Relaxed structures: Ti2Rh

In Ti2Rh, one Rh atom in 9 was replaced by Ca, Sr or Lu. All runs used one cell of 27 atoms, in which the atoms and the lattice relaxed.

Ti2Rh (I4/mmm), relaxed in HISS:
{"group": "I4/mmm", "cell": {"a": 3.014, "c": 9.867}, "sites": [["Rh", "2a", 0, 0, 0], ["Ti", "4e", 0, 0, 0.3383]]}

Ca substituting for Rh in Ti2Rh (I4/mmm), 1 in 9, relaxed in r2SCAN:
{"group": "I4/mmm", "cell": {"a": 9.255, "c": 9.889}, "sites": [["Ca", "2a", 0, 0, 0], ["Rh", "8h", 0.1652, 0.1652, 0.5], ["Rh", "8i", 0, 0.3352, 0], ["Ti", "4e", 0, 0, 0.3418], ["Ti", "16m", 0.1721, 0.1721, 0.1656], ["Ti", "16n", 0, 0.3341, 0.3394]]}

Ca substituting for Rh in Ti2Rh (I4/mmm), 1 in 9, relaxed in PBEsol:
{"group": "I4/mmm", "cell": {"a": 9.2, "c": 9.758}, "sites": [["Ca", "2a", 0, 0, 0], ["Rh", "8h", 0.165, 0.165, 0.5], ["Rh", "8i", 0, 0.3361, 0], ["Ti", "4e", 0, 0, 0.3412], ["Ti", "16m", 0.172, 0.172, 0.1659], ["Ti", "16n", 0, 0.3339, 0.3387]]}

Ca substituting for Rh in Ti2Rh (I4/mmm), 1 in 9, relaxed in r2SCAN+SOC:
{"group": "I4/mmm", "cell": {"a": 9.253, "c": 9.891}, "sites": [["Ca", "2a", 0, 0, 0], ["Rh", "8h", 0.1653, 0.1653, 0.5], ["Rh", "8i", 0, 0.3352, 0], ["Ti", "4e", 0, 0, 0.3419], ["Ti", "16m", 0.1721, 0.1721, 0.1657], ["Ti", "16n", 0, 0.3341, 0.3393]]}

Ca substituting for Rh in Ti2Rh (I4/mmm), 1 in 9, relaxed in HISS:
{"group": "I4/mmm", "cell": {"a": 9.151, "c": 9.95}, "sites": [["Ca", "2a", 0, 0, 0], ["Rh", "8h", 0.1657, 0.1657, 0.5], ["Rh", "8i", 0, 0.3355, 0], ["Ti", "4e", 0, 0, 0.3409], ["Ti", "16m", 0.1722, 0.1722, 0.1657], ["Ti", "16n", 0, 0.3345, 0.3391]]}

Ca substituting for Rh in Ti2Rh (I4/mmm), 1 in 9, relaxed in HSE06:
{"group": "I4/mmm", "cell": {"a": 9.184, "c": 9.953}, "sites": [["Ca", "2a", 0, 0, 0], ["Rh", "8h", 0.1656, 0.1656, 0.5], ["Rh", "8i", 0, 0.3351, 0], ["Ti", "4e", 0, 0, 0.3415], ["Ti", "16m", 0.172, 0.172, 0.1662], ["Ti", "16n", 0, 0.3345, 0.3393]]}

Sr substituting for Rh in Ti2Rh (I4/mmm), 1 in 9, relaxed in r2SCAN:
{"group": "I4/mmm", "cell": {"a": 9.32, "c": 9.829}, "sites": [["Rh", "8h", 0.1635, 0.1635, 0.5], ["Rh", "8i", 0, 0.3399, 0], ["Sr", "2a", 0, 0, 0], ["Ti", "4e", 0, 0, 0.3404], ["Ti", "16m", 0.1751, 0.1751, 0.1636], ["Ti", "16n", 0, 0.3336, 0.3382]]}

Sr substituting for Rh in Ti2Rh (I4/mmm), 1 in 9, relaxed in PBEsol:
{"group": "I4/mmm", "cell": {"a": 9.279, "c": 9.655}, "sites": [["Rh", "8h", 0.1628, 0.1628, 0.5], ["Rh", "8i", 0, 0.3413, 0], ["Sr", "2a", 0, 0, 0], ["Ti", "4e", 0, 0, 0.3386], ["Ti", "16m", 0.1754, 0.1754, 0.1627], ["Ti", "16n", 0, 0.3332, 0.3374]]}

Sr substituting for Rh in Ti2Rh (I4/mmm), 1 in 9, relaxed in r2SCAN+SOC:
{"group": "I4/mmm", "cell": {"a": 9.314, "c": 9.842}, "sites": [["Rh", "8h", 0.1638, 0.1638, 0.5], ["Rh", "8i", 0, 0.3396, 0], ["Sr", "2a", 0, 0, 0], ["Ti", "4e", 0, 0, 0.3407], ["Ti", "16m", 0.1749, 0.1749, 0.1641], ["Ti", "16n", 0, 0.3337, 0.3383]]}

Sr substituting for Rh in Ti2Rh (I4/mmm), 1 in 9, relaxed in HISS:
{"group": "I4/mmm", "cell": {"a": 9.188, "c": 9.956}, "sites": [["Rh", "8h", 0.165, 0.165, 0.5], ["Rh", "8i", 0, 0.3382, 0], ["Sr", "2a", 0, 0, 0], ["Ti", "4e", 0, 0, 0.3403], ["Ti", "16m", 0.1745, 0.1745, 0.1653], ["Ti", "16n", 0, 0.3342, 0.3382]]}

Sr substituting for Rh in Ti2Rh (I4/mmm), 1 in 9, relaxed in HSE06:
{"group": "I4/mmm", "cell": {"a": 9.226, "c": 9.942}, "sites": [["Rh", "8h", 0.1646, 0.1646, 0.5], ["Rh", "8i", 0, 0.3383, 0], ["Sr", "2a", 0, 0, 0], ["Ti", "4e", 0, 0, 0.3407], ["Ti", "16m", 0.1742, 0.1742, 0.1655], ["Ti", "16n", 0, 0.3341, 0.3383]]}

Lu substituting for Rh in Ti2Rh (I4/mmm), 1 in 9, relaxed in r2SCAN:
{"group": "I4/mmm", "cell": {"a": 9.322, "c": 9.725}, "sites": [["Lu", "2a", 0, 0, 0], ["Rh", "8h", 0.1625, 0.1625, 0.5], ["Rh", "8i", 0, 0.3382, 0], ["Ti", "4e", 0, 0, 0.3348], ["Ti", "16m", 0.1751, 0.1751, 0.1605], ["Ti", "16n", 0, 0.3338, 0.3381]]}

Lu substituting for Rh in Ti2Rh (I4/mmm), 1 in 9, relaxed in PBEsol:
{"group": "I4/mmm", "cell": {"a": 9.267, "c": 9.589}, "sites": [["Lu", "2a", 0, 0, 0], ["Rh", "8h", 0.1621, 0.1621, 0.5], ["Rh", "8i", 0, 0.339, 0], ["Ti", "4e", 0, 0, 0.334], ["Ti", "16m", 0.1747, 0.1747, 0.1611], ["Ti", "16n", 0, 0.3335, 0.3375]]}

Lu substituting for Rh in Ti2Rh (I4/mmm), 1 in 9, relaxed in r2SCAN+SOC:
{"group": "I4/mmm", "cell": {"a": 9.32, "c": 9.728}, "sites": [["Lu", "2a", 0, 0, 0], ["Rh", "8h", 0.1625, 0.1625, 0.5], ["Rh", "8i", 0, 0.3381, 0], ["Ti", "4e", 0, 0, 0.3347], ["Ti", "16m", 0.175, 0.175, 0.1606], ["Ti", "16n", 0, 0.3338, 0.3381]]}

Lu substituting for Rh in Ti2Rh (I4/mmm), 1 in 9, relaxed in HISS:
{"group": "I4/mmm", "cell": {"a": 9.168, "c": 9.924}, "sites": [["Lu", "2a", 0, 0, 0], ["Rh", "8h", 0.1652, 0.1652, 0.5], ["Rh", "8i", 0, 0.3343, 0], ["Ti", "4e", 0, 0, 0.3374], ["Ti", "16m", 0.173, 0.173, 0.1661], ["Ti", "16n", 0, 0.3346, 0.3392]]}

Lu substituting for Rh in Ti2Rh (I4/mmm), 1 in 9, relaxed in HSE06:
{"group": "I4/mmm", "cell": {"a": 9.205, "c": 9.913}, "sites": [["Lu", "2a", 0, 0, 0], ["Rh", "8h", 0.1647, 0.1647, 0.5], ["Rh", "8i", 0, 0.3345, 0], ["Ti", "4e", 0, 0, 0.3373], ["Ti", "16m", 0.173, 0.173, 0.166], ["Ti", "16n", 0, 0.3346, 0.3393]]}
